Relaxed structures from a DFT study of interstitial Ru in As2Se3 (C2/m)

They can include metastable forms and reference structures, such as a clean host or a free molecule. Learned potentials proposed many of the starting structures, and made any amorphous part.

A periodic cell (As20RuSe30), relaxed in HSE06:
51
Lattice="-0.8078 0 9.4708 6.8407 -9.333 0.0162 6.8407 9.333 0.0162" pbc="T T T"
Se 5.105 -1.876 0.135
Se 5.056 1.83 0.232
Se 11.875 0.063 0.309
Se 5.107 5.535 0.259
Se 4.855 -5.6 0.456
As 9.387 3.828 1.009
As 2.769 1.834 1.197
As 2.81 -1.711 1.29
As 9.668 -3.797 1.384
As 9.57 -0.067 1.385
Se 7.119 7.578 2.529
Se 7.149 -7.454 2.727
Se 7.27 -3.718 2.668
Se 7.175 -0.037 2.668
Se 6.59 3.879 2.764
Se 10.381 -1.813 3.149
Se 3.495 -0.097 3.144
Se 4.093 -3.867 3.288
Se 3.515 3.737 3.28
Se 10.429 1.74 3.377
Ru 9.001 3.899 3.381
As 8.127 -1.847 4.024
As 1.22 -0.016 3.966
As 7.414 5.653 4.036
As 8.119 -5.604 4.092
As 8.196 1.73 4.217
As 4.674 -2.305 5.053
As 4.935 -5.713 5.324
As 4.997 1.896 5.428
As 4.838 5.656 5.448
As 11.655 0.005 5.599
Se 9.44 3.747 5.915
Se 2.722 1.847 6.172
Se 2.611 -1.972 6.259
Se 9.412 -3.688 6.408
Se 9.414 -0.042 6.49
Se 5.783 -3.853 6.663
Se 5.833 3.826 6.734
Se 5.737 -7.531 6.948
Se 5.838 0.149 6.879
Se 5.803 7.446 6.871
As 3.357 -3.599 8.043
As 3.619 0.046 7.98
As 3.405 3.774 8.138
As 10.173 -1.933 8.191
As 10.204 1.787 8.276
Se 7.847 5.631 9.015
Se 7.934 -5.622 9.23
Se 7.91 -1.919 9.272
Se 1.066 -0.02 9.269
Se 7.785 1.92 9.257

A periodic cell (As20RuSe30, charge -1, net moment 1 μB), relaxed in HSE06:
51
Lattice="-0.8078 0 9.4708 6.8407 -9.333 0.0162 6.8407 9.333 0.0162" pbc="T T T"
Se 4.984 -5.568 0.162
Se 11.981 -0.013 0.179
Se 4.988 5.542 0.174
Se 4.825 -1.834 0.425
Se 4.826 1.805 0.432
As 9.433 -3.662 1.125
As 9.428 3.643 1.112
As 2.525 -2.087 1.43
As 9.687 -0.01 1.358
As 2.531 2.062 1.429
Se 7.118 -3.659 2.621
Ru 1.882 -0.011 2.566
Se 7.342 -0.013 2.626
Se 7.119 3.633 2.628
Se 6.976 -7.383 2.712
Se 6.979 7.36 2.721
Se 3.378 -3.747 3.109
Se 10.406 -1.934 3.143
Se 10.411 1.897 3.136
Se 3.372 3.723 3.107
Se 4.181 -0.013 3.207
As 7.971 -5.581 4.033
As 8.196 -1.895 4.004
As 8.202 1.87 4.004
As 7.979 5.555 4.036
As 1.255 -0.012 4.859
As 4.67 -1.719 5.059
As 4.667 1.721 5.064
As 11.954 -0.021 5.443
As 5.039 -5.523 5.493
As 5.027 5.494 5.494
Se 2.426 -1.832 5.979
Se 2.42 1.814 5.981
Se 9.56 -3.752 6.21
Se 9.607 -0.02 6.211
Se 9.569 3.716 6.196
Se 5.692 0.001 6.454
Se 5.847 -3.767 6.804
Se 5.841 3.725 6.795
Se 5.849 -7.495 6.859
Se 5.853 7.455 6.86
As 3.292 -3.886 8.119
As 10.218 -1.793 8.071
As 10.221 1.76 8.063
As 3.292 3.858 8.133
As 3.161 -0.014 8.543
Se 7.79 5.251 8.932
Se 7.794 -5.295 8.952
Se 7.887 -1.739 9.152
Se 7.887 1.701 9.157
Se 0.837 -0.009 9.396

A periodic cell (As20RuSe30, charge -2), relaxed in HSE06:
51
Lattice="-0.8078 0 9.4708 6.8407 -9.333 0.0162 6.8407 9.333 0.0162" pbc="T T T"
Se 5.051 -1.902 0.195
Se 5.084 1.776 0.185
Se 4.922 -5.694 0.36
Se 11.785 0.136 0.374
Se 5.03 5.924 0.655
As 2.864 1.988 1.232
As 9.456 -3.612 1.307
As 2.489 -1.913 1.34
As 9.489 0.058 1.444
As 9.491 3.615 1.38
Se 6.87 -3.545 2.38
Se 6.968 0.04 2.573
Se 7.165 7.369 2.633
Se 6.989 3.673 2.706
Se 7.331 -7.359 3.159
Se 10.113 1.83 3.165
Se 3.728 3.865 3.192
Se 3.384 -3.814 3.266
Se 10.011 -1.819 3.266
Se 3.603 0.028 3.53
As 7.671 -1.939 3.874
As 7.963 5.594 4.013
As 7.745 1.824 4.09
As 8.453 -5.506 4.305
As 1.407 0.221 4.557
As 4.98 1.476 4.927
As 4.646 -5.611 5.41
As 4.738 -2.039 5.414
As 11.553 0.078 5.513
As 5.147 5.898 5.503
Ru 3.591 3.208 5.712
Se 9.716 -3.686 6.265
Se 2.507 -1.984 6.346
Se 9.318 -0.024 6.343
Se 9.263 3.714 6.276
Se 1.929 1.65 6.472
Se 5.668 -0.158 6.664
Se 5.903 3.956 6.679
Se 5.72 -3.868 6.778
Se 5.531 -7.406 6.868
Se 5.933 7.785 6.865
As 3.216 -0.134 8.075
As 9.935 1.881 8.069
As 3.676 3.737 8.094
As 3.367 -3.714 8.346
As 10.338 -1.823 8.483
Se 7.941 -1.926 9.139
Se 8.056 -5.664 9.165
Se 7.695 1.911 9.234
Se 0.999 -0.001 9.289
Se 7.832 5.693 9.268

A periodic cell (As20RuSe30, charge -3, net moment 1 μB), relaxed in HSE06:
51
Lattice="-0.8078 0 9.4708 6.8407 -9.333 0.0162 6.8407 9.333 0.0162" pbc="T T T"
Se 5.205 -1.739 0.182
Se 4.922 1.926 0.398
Se 4.909 5.624 0.424
Se 5.062 -5.657 0.511
Se 11.7 -0.028 0.527
As 9.302 -0.003 0.961
As 2.954 -1.733 1.124
As 9.526 3.799 1.124
As 2.543 1.776 1.222
As 9.364 -3.756 1.779
Se 6.863 -7.792 2.606
Se 6.969 -3.144 2.64
Se 7.174 7.26 2.761
Se 6.888 0.18 2.89
Se 6.951 3.916 2.855
Se 3.56 -3.755 3.057
Se 3.399 -0.054 3.149
Se 9.974 1.912 3.145
Se 10.221 -1.809 3.251
Se 2.832 3.832 3.454
As 1.152 -0.142 3.95
Ru 5.626 -4.599 4.129
As 7.77 2.033 4.123
As 8.039 -1.565 4.172
As 8.215 5.566 4.2
As 7.456 -6.161 4.318
As 4.373 -6.453 4.971
As 5.316 -2.357 5.236
As 4.943 5.704 5.514
As 5.006 2.035 5.608
As 11.939 0.448 5.678
Se 3.048 -1.997 6.132
Se 9.688 0.068 6.278
Se 2.752 1.882 6.256
Se 9.487 -3.621 6.38
Se 9.407 3.665 6.351
Se 6.152 -3.995 6.612
Se 5.97 7.41 6.813
Se 5.797 3.913 6.94
Se 5.919 0.309 7.007
Se 6.011 -7.545 7.464
As 3.488 -3.763 7.805
As 10.185 -1.943 8.084
As 3.685 0.122 8.055
As 10.574 1.844 8.427
As 3.271 3.862 8.403
Se 7.851 -1.774 8.868
Se 8.082 5.644 8.882
Se 7.832 1.952 9.116
Se 1.043 -0.051 9.172
Se 7.781 -5.595 9.315

A periodic cell (As20RuSe30, charge -4), relaxed in HSE06:
51
Lattice="-0.8078 0 9.4708 6.8407 -9.333 0.0162 6.8407 9.333 0.0162" pbc="T T T"
Se 11.976 0.017 0.115
Se 5.124 1.826 0.144
Se 4.934 -1.965 0.224
Se 4.825 -5.47 0.345
Se 5.252 5.544 0.664
As 9.723 -3.755 1.256
As 9.329 3.558 1.278
As 9.42 -0.238 1.377
As 2.575 1.662 1.421
As 2.524 -1.779 1.639
Se 7.196 -0.139 2.487
Se 6.827 3.111 2.46
Se 6.915 7.877 2.52
Se 7.147 -7.37 2.593
Ru 6.697 5.464 2.934
Se 3.56 0.018 2.96
Se 7.167 -3.757 3.065
Se 10.286 1.866 3.099
Se 3.348 -3.602 3.262
Se 10.329 -1.8 3.253
Se 3.54 3.646 3.399
As 8.028 1.647 3.935
As 0.735 0.191 4.137
As 8.215 -2.035 4.385
As 5.035 5.302 4.49
As 8.285 -5.326 4.583
As 8.216 5.548 4.644
As 12.098 0.22 5.151
As 4.623 -5.53 5.275
As 4.565 -1.829 5.371
As 4.859 1.755 5.387
Se 9.059 -3.61 6.1
Se 9.239 3.51 6.162
Se 2.351 -1.627 6.276
Se 2.638 1.956 6.428
Se 5.931 3.602 6.379
Se 9.372 -0.079 6.546
Se 5.856 -7.193 6.574
Se 5.893 7.781 6.566
Se 5.498 -3.69 6.66
Se 5.755 -0.123 6.75
As 10.588 -1.627 7.933
As 10.11 1.744 8.061
As 3.328 -0.054 8.229
As 3.462 3.555 8.204
As 3.056 -3.714 8.353
Se 8.045 -5.461 9.09
Se 7.886 1.822 9.111
Se 1.004 0.103 9.186
Se 7.966 -2.024 9.302
Se 7.63 5.561 9.318

A periodic cell (As20RuSe30, charge +4), relaxed in HSE06:
51
Lattice="-0.8078 0 9.4708 6.8407 -9.333 0.0162 6.8407 9.333 0.0162" pbc="T T T"
Se 8.754 -5.571 0.086
Se 8.77 -1.875 0.077
Se 4.947 -5.709 0.333
Se 4.953 -1.719 0.319
Se 5.106 1.897 0.349
Se 4.956 5.619 0.308
Se 11.949 0.011 0.387
As 7.193 -3.736 0.476
As 2.66 -1.926 1.276
As 9.488 3.835 1.292
As 9.675 0.173 1.535
As 2.831 1.723 1.548
Ru 9.611 -3.708 1.643
Se 7.09 3.813 2.693
Se 7.098 7.423 2.703
Se 7.336 -3.719 2.809
Se 7.291 -7.559 2.882
Se 7.285 0.131 2.873
Se 3.479 -3.731 3.032
Se 10.373 -1.931 3.166
Se 3.519 -0.105 3.181
Se 10.348 1.995 3.17
Se 3.546 3.846 3.178
As 8.096 5.617 4.045
As 1.259 -0.152 4.106
As 8.091 2.052 4.106
As 8.346 -5.939 4.458
As 8.342 -1.476 4.463
As 4.927 1.884 5.34
As 4.913 -5.605 5.442
As 4.919 -1.841 5.435
As 11.783 0.008 5.36
As 4.71 5.62 5.409
Se 2.604 1.856 6.048
Se 9.451 0.053 6.058
Se 2.673 -1.898 6.282
Se 9.51 3.779 6.318
Se 9.389 -3.703 6.391
Se 5.918 -3.725 6.697
Se 5.872 -7.491 6.757
Se 5.868 0.05 6.751
Se 5.69 3.771 6.811
Se 5.701 7.465 6.812
As 3.241 -3.718 7.95
As 10.293 -1.915 8.232
As 3.453 3.821 8.212
As 3.384 0.077 8.365
As 10.23 1.834 8.38
Se 7.879 5.626 9.066
Se 1.072 0.17 9.291
Se 7.912 1.728 9.285

A periodic cell (As20RuSe30, charge +4, net moment 2 μB), relaxed in DD-RSH-CAM:
51
Lattice="-0.8078 0 9.4708 6.8407 -9.333 0.0162 6.8407 9.333 0.0162" pbc="T T T"
Se 4.933 -5.717 0.299
Se 4.943 -1.704 0.3
Se 11.91 -0.015 0.33
Se 5.078 1.918 0.311
Se 4.961 5.621 0.295
As 7.152 -3.742 0.471
As 2.647 -1.896 1.321
As 9.469 3.801 1.332
As 9.63 0.154 1.502
As 2.79 1.74 1.499
Ru 9.619 -3.719 1.608
Se 7.1 3.793 2.715
Se 7.111 7.446 2.731
Se 7.258 -7.519 2.883
Se 7.394 -3.732 2.858
Se 7.252 0.073 2.883
Se 3.471 -3.724 3.084
Se 10.392 -1.937 3.168
Se 3.522 -0.082 3.179
Se 10.346 1.98 3.183
Se 3.545 3.846 3.164
As 1.276 -0.101 4.138
As 8.097 2 4.135
As 8.087 5.615 4.081
As 8.319 -5.889 4.426
As 8.34 -1.547 4.44
As 11.783 0.044 5.387
As 4.925 1.854 5.369
As 4.829 5.625 5.4
As 4.939 -5.599 5.463
As 4.933 -1.831 5.457
Se 9.456 0.06 6.076
Se 2.607 1.851 6.074
Se 9.472 -3.706 6.305
Se 2.678 -1.89 6.289
Se 9.522 3.784 6.318
Se 5.937 -3.715 6.713
Se 5.847 -7.476 6.831
Se 5.843 0.042 6.827
Se 5.735 3.735 6.848
Se 5.731 7.51 6.849
As 3.27 -3.715 8.044
As 10.316 -1.916 8.18
As 3.51 3.811 8.165
As 3.344 0.061 8.297
As 10.185 1.844 8.313
Se 7.881 5.63 9.117
Se 1.035 0.131 9.279
Se 7.871 1.768 9.285
Se 7.942 -5.541 9.454
Se 7.939 -1.9 9.456

A periodic cell (As20RuSe30, charge +3, net moment 1 μB), relaxed in DD-RSH-CAM:
51
Lattice="-0.8078 0 9.4708 6.8407 -9.333 0.0162 6.8407 9.333 0.0162" pbc="T T T"
Se 4.927 -5.733 0.303
Se 4.938 -1.695 0.294
Se 5.101 1.921 0.331
Se 5.012 5.62 0.31
Se 11.937 -0.019 0.362
As 7.119 -3.735 0.456
As 2.649 -1.897 1.301
As 9.477 3.797 1.326
As 9.602 0.155 1.515
As 2.766 1.742 1.506
Ru 9.655 -3.721 1.629
Se 7.105 3.805 2.73
Se 7.112 7.433 2.735
Se 7.394 -3.724 2.82
Se 7.271 -7.515 2.902
Se 7.266 0.077 2.908
Se 3.494 -3.717 3.039
Se 10.418 -1.943 3.197
Se 3.52 -0.083 3.176
Se 10.349 1.986 3.186
Se 3.579 3.843 3.184
As 1.279 -0.11 4.136
As 8.108 2.012 4.147
As 8.126 5.619 4.088
As 8.354 -5.87 4.443
As 8.367 -1.553 4.461
As 4.911 -5.603 5.434
As 4.912 -1.831 5.431
As 11.769 0.035 5.37
As 4.917 1.861 5.356
As 4.779 5.625 5.39
Se 9.441 0.059 6.068
Se 2.595 1.855 6.059
Se 9.439 -3.71 6.327
Se 2.662 -1.884 6.279
Se 9.503 3.78 6.301
Se 5.92 -3.717 6.684
Se 5.858 -7.475 6.785
Se 5.856 0.037 6.788
Se 5.702 3.737 6.844
Se 5.71 7.501 6.838
As 3.253 -3.719 7.99
As 10.329 -1.916 8.23
As 3.505 3.818 8.205
As 3.351 0.101 8.329
As 10.194 1.798 8.358
Se 7.877 5.621 9.095
Se 1.034 0.15 9.255
Se 7.872 1.752 9.268
Se 7.924 -5.528 9.484
Se 7.928 -1.915 9.48

A periodic cell (As20RuSe30, charge +2), relaxed in DD-RSH-CAM:
51
Lattice="-0.8078 0 9.4708 6.8407 -9.333 0.0162 6.8407 9.333 0.0162" pbc="T T T"
Se 5.061 -5.617 0.284
Se 5.058 -1.85 0.283
Se 11.877 0.044 0.281
Se 5.044 1.824 0.262
Se 4.917 5.6 0.54
As 9.383 -3.728 1.105
As 2.777 -1.922 1.217
As 9.621 3.795 1.235
As 9.368 0.146 1.389
As 2.52 1.726 1.376
Se 7.108 -7.485 2.663
Se 7.104 0.015 2.671
Se 7.085 3.954 2.7
Se 7.083 7.243 2.704
Se 7.103 -3.732 3.021
Ru 5.121 5.596 3.086
Se 3.622 -3.736 3.17
Se 10.422 -1.81 3.181
Se 3.581 3.67 3.175
Se 3.239 -0.006 3.295
Se 10.081 1.869 3.305
As 0.958 -0.01 4.033
As 7.799 1.879 4.051
As 8.277 5.599 4.144
As 8.304 -5.419 4.326
As 8.297 -2.033 4.309
As 4.844 -5.602 5.352
As 4.843 -1.863 5.352
As 11.632 -0.008 5.381
As 4.788 1.874 5.363
As 4.909 5.599 5.417
Se 9.369 -3.73 6.045
Se 2.626 -1.883 6.262
Se 9.467 3.746 6.276
Se 9.431 -0.047 6.396
Se 2.589 1.912 6.38
Se 5.799 -3.733 6.7
Se 5.816 3.74 6.681
Se 5.818 7.457 6.682
Se 5.751 -7.48 6.768
Se 5.751 0.009 6.768
As 3.349 -3.731 7.987
As 3.441 -0.017 8.207
As 10.277 1.889 8.222
As 10.14 -1.648 8.272
As 3.3 3.513 8.257
Se 7.819 -5.659 9.129
Se 7.818 -1.816 9.12
Se 7.921 5.6 9.133
Se 1.019 -0.059 9.199
Se 7.859 1.925 9.215

A periodic cell (As20RuSe30, charge +1, net moment 1 μB), relaxed in DD-RSH-CAM:
51
Lattice="-0.8078 0 9.4708 6.8407 -9.333 0.0162 6.8407 9.333 0.0162" pbc="T T T"
Se 5.061 -1.841 0.116
Se 5.083 5.518 0.235
Se 4.952 -5.55 0.335
Se 11.802 0.074 0.34
Se 5.008 1.819 0.253
As 9.496 3.924 0.963
As 2.699 1.82 1.237
As 2.756 -1.738 1.269
As 9.627 -3.808 1.415
As 9.491 -0.023 1.4
Se 7.07 7.47 2.575
Se 7.3 -3.754 2.732
Se 7.139 -7.492 2.804
Se 7.07 -0.066 2.759
Se 6.78 3.613 2.785
Se 3.463 -0.123 3.128
Se 4.255 -3.727 3.229
Se 10.369 -1.791 3.19
Se 3.568 3.711 3.21
Se 10.232 1.749 3.309
Ru 9.294 4.085 3.37
As 1.21 -0.072 4.02
As 8.135 -1.879 4.109
As 7.526 5.58 4.087
As 8.214 -5.688 4.175
As 7.947 1.809 4.168
As 4.804 -2.228 5.095
As 5.094 -5.729 5.418
As 4.839 5.642 5.391
As 11.625 0.008 5.536
As 4.924 1.87 5.457
Se 9.579 3.761 5.898
Se 2.65 -1.979 6.145
Se 2.63 1.842 6.105
Se 9.416 -3.697 6.352
Se 9.385 -0.019 6.433
Se 5.871 -3.821 6.7
Se 5.777 3.814 6.742
Se 5.796 7.476 6.775
Se 5.761 -7.569 7.009
Se 5.806 0.177 6.962
As 3.342 -3.609 7.925
As 3.579 0.047 8.059
As 3.36 3.785 8.144
As 10.102 -1.913 8.177
As 10.204 1.806 8.263
Se 7.854 5.642 8.914
Se 7.867 -1.937 9.233
Se 7.887 -5.608 9.272
Se 0.993 -0.039 9.283
Se 7.792 1.991 9.329

A periodic cell (As20RuSe30), relaxed in DD-RSH-CAM:
51
Lattice="-0.8078 0 9.4708 6.8407 -9.333 0.0162 6.8407 9.333 0.0162" pbc="T T T"
Se 5.109 -1.881 0.149
Se 5.063 1.835 0.231
Se 11.88 0.059 0.295
Se 5.104 5.541 0.257
Se 4.861 -5.588 0.451
As 9.381 3.826 1.008
As 2.775 1.836 1.216
As 2.806 -1.741 1.285
As 9.659 -3.785 1.387
As 9.568 -0.063 1.389
Se 7.116 7.571 2.525
Se 7.153 -7.456 2.736
Se 7.264 -3.722 2.687
Se 7.175 -0.017 2.675
Se 6.603 3.855 2.74
Se 10.388 -1.813 3.164
Se 3.49 -0.099 3.155
Se 4.091 -3.853 3.298
Se 3.533 3.725 3.268
Se 10.432 1.746 3.374
Ru 9.021 3.902 3.385
As 8.133 -1.845 4.042
As 1.215 -0.021 3.987
As 7.407 5.639 4.029
As 8.136 -5.607 4.113
As 8.19 1.742 4.223
As 4.667 -2.248 5.059
As 4.943 -5.68 5.303
As 4.995 1.874 5.423
As 4.84 5.643 5.429
As 11.66 0.022 5.58
Se 9.448 3.767 5.923
Se 2.711 1.838 6.176
Se 2.598 -1.967 6.266
Se 9.402 -3.696 6.389
Se 9.412 -0.036 6.471
Se 5.77 -3.822 6.674
Se 5.825 3.809 6.736
Se 5.748 -7.521 6.949
Se 5.835 0.124 6.876
Se 5.794 7.441 6.859
As 3.371 -3.617 8.042
As 3.587 0.024 7.992
As 3.401 3.763 8.129
As 10.18 -1.933 8.187
As 10.21 1.793 8.246
Se 7.838 5.631 9.025
Se 7.933 -5.622 9.236
Se 7.902 -1.913 9.276
Se 1.074 -0.034 9.257
Se 7.787 1.913 9.258

A periodic cell (As20RuSe30, charge -1, net moment 1 μB), relaxed in DD-RSH-CAM:
51
Lattice="-0.8078 0 9.4708 6.8407 -9.333 0.0162 6.8407 9.333 0.0162" pbc="T T T"
Se 4.99 -5.574 0.171
Se 11.972 -0.013 0.162
Se 4.992 5.548 0.18
Se 4.829 -1.842 0.416
Se 4.83 1.814 0.423
As 9.431 -3.661 1.143
As 9.429 3.639 1.131
As 2.524 -2.085 1.429
As 9.676 -0.011 1.355
As 2.527 2.061 1.427
Se 7.124 -3.653 2.631
Ru 1.879 -0.012 2.557
Se 7.342 -0.013 2.649
Se 7.126 3.626 2.636
Se 6.988 -7.388 2.71
Se 6.99 7.362 2.717
Se 3.383 -3.742 3.112
Se 10.418 -1.933 3.132
Se 10.421 1.899 3.124
Se 3.379 3.718 3.111
Se 4.179 -0.013 3.186
As 7.97 -5.586 4.035
As 8.21 -1.895 4.027
As 8.216 1.87 4.029
As 7.976 5.558 4.039
As 1.25 -0.013 4.847
As 4.665 -1.711 5.061
As 4.663 1.708 5.068
As 11.961 -0.018 5.434
As 5.041 -5.522 5.483
As 5.028 5.494 5.484
Se 2.412 -1.841 5.981
Se 2.407 1.82 5.984
Se 9.56 -3.761 6.197
Se 9.604 -0.019 6.202
Se 9.569 3.727 6.186
Se 5.694 -0.002 6.478
Se 5.833 -3.746 6.812
Se 5.829 3.707 6.803
Se 5.85 -7.491 6.864
Se 5.851 7.455 6.862
As 10.219 1.776 8.05
As 3.294 -3.876 8.134
As 10.216 -1.809 8.058
As 3.293 3.846 8.145
As 3.166 -0.013 8.505
Se 7.78 5.275 8.94
Se 7.783 -5.314 8.956
Se 7.883 -1.745 9.15
Se 7.884 1.709 9.153
Se 0.843 -0.011 9.394

A periodic cell (As20RuSe30, charge -2), relaxed in DD-RSH-CAM:
51
Lattice="-0.8078 0 9.4708 6.8407 -9.333 0.0162 6.8407 9.333 0.0162" pbc="T T T"
Se 5.019 -1.914 0.216
Se 5.081 1.775 0.193
Se 4.929 -5.686 0.337
Se 11.801 0.139 0.363
Se 5.059 5.928 0.642
As 9.479 -3.624 1.3
As 2.535 -1.912 1.33
As 2.848 1.986 1.265
As 9.486 0.048 1.441
As 9.478 3.626 1.388
Se 6.889 -3.57 2.363
Se 6.987 0.03 2.576
Se 7.007 3.674 2.711
Se 7.138 7.388 2.651
Se 7.344 -7.351 3.149
Se 10.136 1.827 3.183
Se 3.729 3.851 3.2
Se 3.39 -3.799 3.254
Se 10.027 -1.832 3.277
Se 3.608 0.045 3.506
As 7.688 -1.959 3.876
As 7.962 5.623 4.024
As 7.771 1.823 4.101
As 8.452 -5.501 4.328
As 1.413 0.208 4.549
As 4.994 1.485 4.917
As 4.618 -5.597 5.393
As 4.734 -2.016 5.409
As 11.536 0.06 5.484
As 5.155 5.851 5.512
Ru 3.588 3.203 5.723
Se 9.715 -3.697 6.278
Se 2.491 -1.966 6.325
Se 9.31 -0.038 6.345
Se 9.237 3.72 6.281
Se 1.928 1.659 6.478
Se 5.675 -0.138 6.664
Se 5.901 3.913 6.703
Se 5.523 -7.407 6.83
Se 5.694 -3.852 6.791
Se 5.927 7.772 6.862
As 3.191 -0.086 8.064
As 9.96 1.876 8.086
As 3.653 3.742 8.113
As 3.35 -3.721 8.318
As 10.344 -1.811 8.456
Se 8.046 -5.656 9.161
Se 7.938 -1.917 9.15
Se 7.697 1.896 9.244
Se 0.987 0.006 9.285
Se 7.815 5.684 9.286

A periodic cell (As20RuSe30, charge -3, net moment 1 μB), relaxed in DD-RSH-CAM:
51
Lattice="-0.8078 0 9.4708 6.8407 -9.333 0.0162 6.8407 9.333 0.0162" pbc="T T T"
Se 5.167 -1.78 0.158
Se 4.928 1.915 0.413
Se 4.925 5.609 0.441
Se 5.042 -5.631 0.508
Se 11.717 -0.024 0.499
As 9.329 -0.034 1.01
As 2.889 -1.772 1.115
As 9.516 3.777 1.187
As 2.552 1.775 1.268
As 9.398 -3.774 1.721
Se 6.861 -7.777 2.602
Se 6.969 -3.166 2.602
Se 6.896 0.161 2.825
Se 7.165 7.266 2.761
Se 6.952 3.904 2.853
Se 3.552 -3.77 3.081
Se 9.996 1.9 3.112
Se 10.237 -1.801 3.228
Se 3.389 -0.018 3.156
Se 2.858 3.817 3.434
As 1.138 -0.132 3.965
Ru 5.642 -4.596 4.135
As 8.027 -1.596 4.126
As 7.771 2 4.097
As 8.206 5.563 4.231
As 7.474 -6.152 4.324
As 4.39 -6.441 5.015
As 5.309 -2.33 5.222
As 4.98 5.716 5.52
As 5.028 2.017 5.605
As 11.956 0.432 5.693
Se 3.031 -1.976 6.11
Se 9.686 0.067 6.299
Se 2.761 1.887 6.259
Se 9.382 3.664 6.333
Se 9.509 -3.623 6.355
Se 6.155 -3.935 6.639
Se 5.833 3.906 6.938
Se 5.975 7.429 6.855
Se 5.917 0.291 7.015
Se 6.005 -7.511 7.439
As 3.487 -3.723 7.85
As 10.18 -1.918 8.071
As 3.647 0.125 8.056
As 10.499 1.863 8.416
As 3.287 3.853 8.396
Se 7.847 -1.792 8.885
Se 8.051 5.671 8.898
Se 7.844 1.938 9.128
Se 1.028 -0.044 9.171
Se 7.794 -5.578 9.295

A periodic cell (As20RuSe30, charge -4), relaxed in DD-RSH-CAM:
51
Lattice="-0.8078 0 9.4708 6.8407 -9.333 0.0162 6.8407 9.333 0.0162" pbc="T T T"
Se 12.035 -0.019 0.08
Se 4.951 -1.946 0.216
Se 5.13 1.833 0.156
Se 4.872 -5.458 0.337
Se 5.253 5.525 0.676
As 9.721 -3.714 1.317
As 9.454 -0.14 1.33
As 9.355 3.608 1.29
As 2.566 1.714 1.465
As 2.524 -1.702 1.563
Se 7.255 -0.109 2.471
Se 6.849 3.152 2.485
Se 6.899 7.884 2.482
Se 7.127 -7.377 2.59
Se 7.177 -3.73 3.034
Se 3.541 0.022 2.988
Ru 6.698 5.505 2.956
Se 10.319 1.853 3.13
Se 3.373 -3.656 3.322
Se 10.386 -1.826 3.27
Se 3.515 3.65 3.383
As 8.05 1.669 3.959
As 0.701 0.159 4.135
As 8.258 -2.038 4.399
As 5.024 5.414 4.499
As 8.25 -5.337 4.558
As 8.226 5.555 4.663
As 12.037 0.138 5.126
As 4.593 -5.562 5.245
As 4.529 -1.868 5.318
As 4.801 1.806 5.363
Se 9.04 -3.64 6.115
Se 9.226 3.501 6.202
Se 2.321 -1.659 6.262
Se 5.894 3.638 6.378
Se 2.594 1.956 6.451
Se 5.836 7.633 6.486
Se 5.806 -7.272 6.587
Se 5.487 -3.71 6.632
Se 9.354 -0.08 6.556
Se 5.712 -0.114 6.706
As 10.522 -1.682 7.976
As 10.182 1.74 8.023
As 3.381 -0.03 8.19
As 3.456 3.585 8.247
As 3.11 -3.723 8.327
Se 8.024 -5.463 9.154
Se 1.026 0.057 9.225
Se 7.919 1.799 9.154
Se 8.004 -1.989 9.287
Se 7.652 5.534 9.313

A periodic cell (As20RuSe30, charge +4), relaxed in DD-RSH-CAM:
51
Lattice="-0.8078 0 9.4708 6.8407 -9.333 0.0162 6.8407 9.333 0.0162" pbc="T T T"
Se 8.777 -1.875 0.043
Se 8.767 -5.57 0.062
Se 4.934 -5.665 0.31
Se 4.94 -1.762 0.299
Se 5.108 1.874 0.336
Se 4.964 5.616 0.306
Se 11.953 0.029 0.376
As 7.215 -3.732 0.476
As 2.626 -1.92 1.301
As 9.451 3.824 1.318
As 9.658 0.169 1.53
As 2.82 1.724 1.54
Ru 9.631 -3.706 1.646
Se 7.099 3.808 2.7
Se 7.108 7.429 2.71
Se 7.367 -3.723 2.829
Se 7.289 -7.54 2.875
Se 7.284 0.113 2.864
Se 3.469 -3.727 3.06
Se 10.411 -1.915 3.156
Se 3.515 -0.105 3.186
Se 10.344 1.996 3.175
Se 3.577 3.833 3.16
As 1.258 -0.131 4.125
As 8.092 2.032 4.126
As 8.102 5.617 4.084
As 8.356 -5.906 4.439
As 8.354 -1.511 4.444
As 4.924 1.876 5.338
As 4.918 -5.606 5.448
As 4.924 -1.839 5.444
As 11.78 0.019 5.359
As 4.721 5.619 5.388
Se 9.448 0.042 6.066
Se 2.602 1.865 6.062
Se 2.666 -1.892 6.268
Se 9.505 3.773 6.302
Se 9.393 -3.704 6.376
Se 5.892 -3.725 6.736
Se 5.868 -7.491 6.784
Se 5.862 0.051 6.78
Se 5.706 3.771 6.794
Se 5.717 7.464 6.794
As 3.231 -3.717 7.998
As 10.317 -1.907 8.227
As 3.473 3.812 8.199
As 3.368 0.059 8.336
As 10.217 1.85 8.354
Se 7.847 5.627 9.085
Se 1.048 0.142 9.291
Se 7.889 1.761 9.285

A periodic cell (As20RuSe30, charge +3, net moment 1 μB), relaxed in r2SCAN+rVV10 with forces of up to 0.22 eV/Å left:
51
Lattice="-0.8078 0 9.4708 6.8407 -9.333 0.0162 6.8407 9.333 0.0162" pbc="T T T"
Se 4.967 -5.755 0.373
Se 4.977 -1.674 0.362
Se 11.965 -0.033 0.4
Se 5.129 1.936 0.371
Se 4.966 5.62 0.353
As 7.167 -3.73 0.507
As 2.669 -1.899 1.283
As 9.498 3.797 1.304
As 9.585 0.137 1.515
As 2.746 1.759 1.507
Ru 9.575 -3.715 1.609
Se 7.057 3.813 2.689
Se 7.065 7.425 2.693
Se 7.229 -7.51 2.887
Se 7.315 -3.723 2.875
Se 7.22 0.073 2.887
Se 3.488 -3.719 3.024
Se 10.36 -1.963 3.19
Se 3.469 -0.105 3.205
Se 10.297 2.007 3.214
Se 3.517 3.866 3.175
As 8.079 5.617 4.042
As 1.204 -0.126 4.12
As 8.032 2.025 4.13
As 8.315 -5.898 4.501
As 8.322 -1.528 4.506
As 4.943 1.869 5.347
As 4.969 -5.604 5.423
As 4.969 -1.831 5.421
As 11.789 0.027 5.363
As 4.755 5.626 5.367
Se 9.441 0.068 6.088
Se 2.601 1.842 6.078
Se 9.424 -3.71 6.343
Se 2.704 -1.881 6.283
Se 9.545 3.778 6.305
Se 5.983 -3.718 6.678
Se 5.902 -7.485 6.788
Se 5.9 0.047 6.789
Se 5.749 3.743 6.805
Se 5.761 7.494 6.798
As 3.26 -3.719 7.954
As 10.351 -1.902 8.24
As 3.523 3.803 8.221
As 3.413 0.098 8.367
As 10.255 1.803 8.391
Se 7.886 5.621 9.046
Se 1.057 0.163 9.218
Se 7.896 1.738 9.231
Se 7.936 -5.577 9.439
Se 7.942 -1.861 9.428
